Relaxed structures: MgCd2SSe2

In MgCd2SSe2, one Se atom in 12 was replaced by Te or Bi. All runs used one cell of 36 atoms, in which the atoms and the lattice relaxed.

MgCd2SSe2 (Cmc21), relaxed in HSE06:
{"group": "Cmc2_1", "cell": {"a": 12.747, "b": 7.331, "c": 6.881}, "sites": [["Cd", "8b", 0.1608, 0.3266, 0.5186], ["Mg", "4a", 0, 0.1527, 0.0006], ["S", "4a", 0, 0.1541, 0.6432], ["Se", "8b", 0.1608, 0.3272, 0.1317]]}

MgCd2SSe2 (Cmc21), relaxed in r2SCAN:
{"group": "Cmc2_1", "cell": {"a": 12.733, "b": 7.321, "c": 6.872}, "sites": [["Cd", "8b", 0.1608, 0.3265, 0.4813], ["Mg", "4a", 0, 0.153, 0.9994], ["S", "4a", 0, 0.1537, 0.3566], ["Se", "8b", 0.1607, 0.3271, 0.8685]]}

Te substituting for Se in MgCd2SSe2 (Cmc21), 1 in 12, relaxed in HSE06:
36
Lattice="0.0019 -7.3565 -6.9088 -6.4037 3.6832 -6.9123 6.3958 3.6764 -6.9086" pbc="T T T"
Mg -0.008 1.141 -17.282
S -0.023 -1.124 -16.335
Mg -0.132 -1.04 -13.888
Mg 0.004 6.233 -13.818
Cd -4.337 -1.276 -13.668
Cd 4.439 -1.229 -13.747
Cd -2.065 2.419 -13.666
Cd 2.054 2.405 -13.692
Se -2.076 -2.409 -12.905
Te 2.053 -2.405 -12.908
S -0.016 1.159 -12.827
Mg -0.01 1.115 -10.362
Cd -2.054 -2.386 -10.238
Cd -4.341 1.278 -10.229
Cd 4.35 1.261 -10.241
Cd -2.086 4.953 -10.25
Cd 2.054 4.953 -10.227
Cd 2.06 -2.403 -10.107
Se -2.044 -4.938 -9.498
Se -4.341 -1.269 -9.453
Se -2.06 2.411 -9.453
Se 2.06 2.389 -9.497
Se 2.057 -4.968 -9.417
Se 4.358 -1.267 -9.416
S -0.017 -1.121 -9.339
Mg -0.008 -1.127 -6.882
Cd 2.054 2.292 -6.839
Cd -2.061 2.4 -6.784
Se -2.056 -2.392 -5.997
Se 2.058 -2.408 -5.99
Se -4.34 1.272 -5.996
Se 4.351 1.264 -5.999
S 0.024 -6.228 -5.921
S -0.015 1.117 -5.917
Mg 0.01 1.119 -3.454
S 0.003 -1.136 -2.465

Te substituting for Se in MgCd2SSe2 (Cmc21), 1 in 12, relaxed in PBEsol:
36
Lattice="0.0017 -7.2978 -6.8681 -6.3443 3.6525 -6.8704 6.3385 3.6472 -6.8679" pbc="T T T"
Mg -0.008 1.137 -17.186
S -0.021 -1.126 -16.255
Mg -0.138 -1.032 -13.818
Cd 4.395 -1.22 -13.67
Mg 0.006 6.176 -13.741
Cd -4.291 -1.269 -13.584
Cd -2.046 2.399 -13.582
Cd 2.041 2.385 -13.611
Se -2.061 -2.403 -12.817
Te 2.037 -2.39 -12.826
S -0.011 1.161 -12.76
Mg -0.009 1.109 -10.305
Cd -2.036 -2.366 -10.177
Cd 4.311 1.248 -10.18
Cd -4.297 1.266 -10.167
Cd -2.07 4.914 -10.19
Cd 2.04 4.913 -10.165
Cd 2.042 -2.382 -10.051
Se -2.033 -4.891 -9.435
Se -4.292 -1.253 -9.387
Se -2.049 2.401 -9.388
Se 2.052 2.377 -9.434
Se 2.047 -4.918 -9.35
Se 4.31 -1.25 -9.349
S -0.017 -1.123 -9.291
Mg -0.005 -1.125 -6.843
Cd 2.035 2.275 -6.802
Cd -2.044 2.378 -6.744
Se -2.046 -2.383 -5.951
Se 4.301 1.249 -5.956
S 0.022 -6.169 -5.898
Se 2.051 -2.399 -5.944
S -0.016 1.118 -5.892
Se -4.291 1.252 -5.949
Mg 0.013 1.114 -3.438
S 0.004 -1.139 -2.461

Te substituting for Se in MgCd2SSe2 (Cmc21), 1 in 12, relaxed in r2SCAN:
36
Lattice="0.0024 -7.3465 -6.9003 -6.3982 3.6792 -6.9044 6.3891 3.6711 -6.9003" pbc="T T T"
Mg -0.009 1.142 -17.261
S -0.025 -1.12 -16.316
Mg -0.136 -1.04 -13.873
Mg 0.003 6.223 -13.801
Cd 4.437 -1.227 -13.735
Cd 2.051 2.401 -13.674
Cd -4.335 -1.273 -13.649
Cd -2.065 2.416 -13.648
Se -2.075 -2.405 -12.891
Te 2.052 -2.401 -12.894
S -0.018 1.156 -12.81
Mg -0.011 1.116 -10.35
Cd -2.051 -2.38 -10.226
Cd -4.337 1.277 -10.214
Cd 4.348 1.258 -10.229
Cd -2.086 4.947 -10.238
Cd 2.05 4.947 -10.214
Cd 2.058 -2.4 -10.093
Se -2.04 -4.931 -9.491
Se 2.058 2.384 -9.491
Se 2.054 -4.963 -9.404
Se -4.338 -1.268 -9.442
Se 4.356 -1.266 -9.403
Se -2.057 2.407 -9.442
S -0.017 -1.117 -9.325
Mg -0.009 -1.126 -6.873
Cd 2.053 2.287 -6.835
Cd -2.058 2.397 -6.774
Se -2.054 -2.387 -5.991
Se 2.053 -2.403 -5.982
Se -4.337 1.272 -5.99
Se 4.348 1.263 -5.993
S 0.024 -6.222 -5.912
S -0.015 1.114 -5.908
Mg 0.011 1.119 -3.45
S 0.003 -1.132 -2.46

Bi substituting for Se in MgCd2SSe2 (Cmc21), 1 in 12, spin-polarized, relaxed in HSE06:
36
Lattice="-0.0255 -7.3891 -6.969 -6.34 3.6367 -6.9317 6.4225 3.7138 -6.9659" pbc="T T T"
Mg 0.049 1.122 -17.409
S 0.024 -1.165 -16.484
Mg -0.212 -1.008 -14.081
Cd 4.436 -1.179 -13.902
Mg 0.065 6.245 -13.898
Cd 2.129 2.406 -13.794
Cd -4.273 -1.354 -13.72
Cd -1.983 2.422 -13.716
Se -1.982 -2.481 -12.981
Bi 2.156 -2.508 -12.92
S 0.072 1.105 -12.918
Mg 0.022 1.08 -10.444
Cd -2.022 -2.413 -10.302
Cd -4.285 1.236 -10.272
Cd 4.401 1.244 -10.317
Cd -2.036 4.938 -10.325
Cd 2.146 4.943 -10.308
Cd 2.032 -2.386 -10.114
Se -2.03 -4.968 -9.602
Se 2.092 2.366 -9.625
Se -4.314 -1.317 -9.505
Se -2.009 2.396 -9.509
Se 2.048 -4.986 -9.445
Se 4.375 -1.264 -9.441
S -0.04 -1.115 -9.345
Cd 1.968 2.268 -6.979
Mg 0.017 -1.164 -6.896
Cd -2.028 2.354 -6.832
Se 4.331 1.324 -6.056
S 0.01 -6.239 -5.972
Se -2.02 -2.409 -6.015
Se 2.102 -2.429 -6.02
Se -4.308 1.236 -6.028
S -0.012 1.062 -5.934
Mg 0.053 1.118 -3.469
S -0.002 -1.14 -2.474

Bi substituting for Se in MgCd2SSe2 (Cmc21), 1 in 12, spin-polarized, relaxed in PBEsol:
36
Lattice="-0.0236 -7.3018 -6.93 -6.3 3.6287 -6.9285 6.3216 3.6685 -6.927" pbc="T T T"
Mg -0.015 1.16 -17.361
S -0.04 -1.123 -16.48
Mg -0.214 -0.964 -14.074
Mg 0.015 6.189 -13.861
Cd 4.358 -1.182 -13.845
Cd -4.244 -1.311 -13.664
Cd -2.014 2.417 -13.661
Cd 2.058 2.398 -13.74
Se -1.982 -2.429 -12.916
Bi 1.983 -2.389 -12.895
S 0.021 1.142 -12.87
Mg -0.001 1.072 -10.405
Cd -2.009 -2.363 -10.262
Cd 4.314 1.235 -10.26
Cd -2.077 4.899 -10.298
Cd 2.061 4.907 -10.27
Cd -4.26 1.244 -10.234
Cd 2.03 -2.38 -10.116
Se -2.034 -4.895 -9.55
Se 2.046 2.368 -9.556
Se -4.276 -1.279 -9.464
Se -2.017 2.394 -9.464
Se 2.017 -4.923 -9.366
Se 4.296 -1.235 -9.366
S -0.033 -1.118 -9.313
Mg 0.006 -1.155 -6.875
Cd 1.964 2.267 -6.928
Cd -2.021 2.354 -6.814
S -0.005 -6.155 -5.956
Se -2.034 -2.395 -5.975
Se 2.066 -2.413 -5.958
Se -4.268 1.24 -6.005
Se 4.252 1.298 -6.005
S -0.023 1.078 -5.921
Mg 0.042 1.111 -3.463
S -0.003 -1.138 -2.469

Bi substituting for Se in MgCd2SSe2 (Cmc21), 1 in 12, spin-polarized, relaxed in r2SCAN:
36
Lattice="-0.0296 -7.3789 -6.9624 -6.3229 3.6309 -6.9281 6.4091 3.7149 -6.9622" pbc="T T T"
Mg 0.048 1.13 -17.399
S 0.022 -1.157 -16.483
Mg -0.206 -1.003 -14.082
Cd 4.409 -1.166 -13.901
Mg 0.063 6.244 -13.888
Cd 2.125 2.409 -13.785
Cd -4.265 -1.353 -13.699
Cd -1.977 2.426 -13.7
Se -1.969 -2.475 -12.972
Bi 2.132 -2.496 -12.918
S 0.074 1.105 -12.908
Mg 0.025 1.08 -10.438
Cd -2.011 -2.405 -10.296
Cd -4.272 1.234 -10.258
Cd 4.397 1.242 -10.309
Cd -2.032 4.932 -10.32
Cd 2.144 4.94 -10.307
Cd 2.035 -2.391 -10.114
Se -2.027 -4.959 -9.602
Se 2.09 2.367 -9.626
Se -4.304 -1.318 -9.498
Se -1.997 2.395 -9.502
Se 2.038 -4.983 -9.426
Se 4.366 -1.258 -9.427
S -0.033 -1.111 -9.336
Cd 1.954 2.27 -6.98
Mg 0.022 -1.167 -6.892
Cd -2.02 2.352 -6.827
Se 4.316 1.333 -6.053
S -0.006 -6.227 -5.965
Se -2.013 -2.403 -6.008
Se 2.099 -2.425 -6.008
Se -4.299 1.236 -6.028
S -0.011 1.054 -5.924
Mg 0.056 1.117 -3.465
S -0.004 -1.136 -2.467
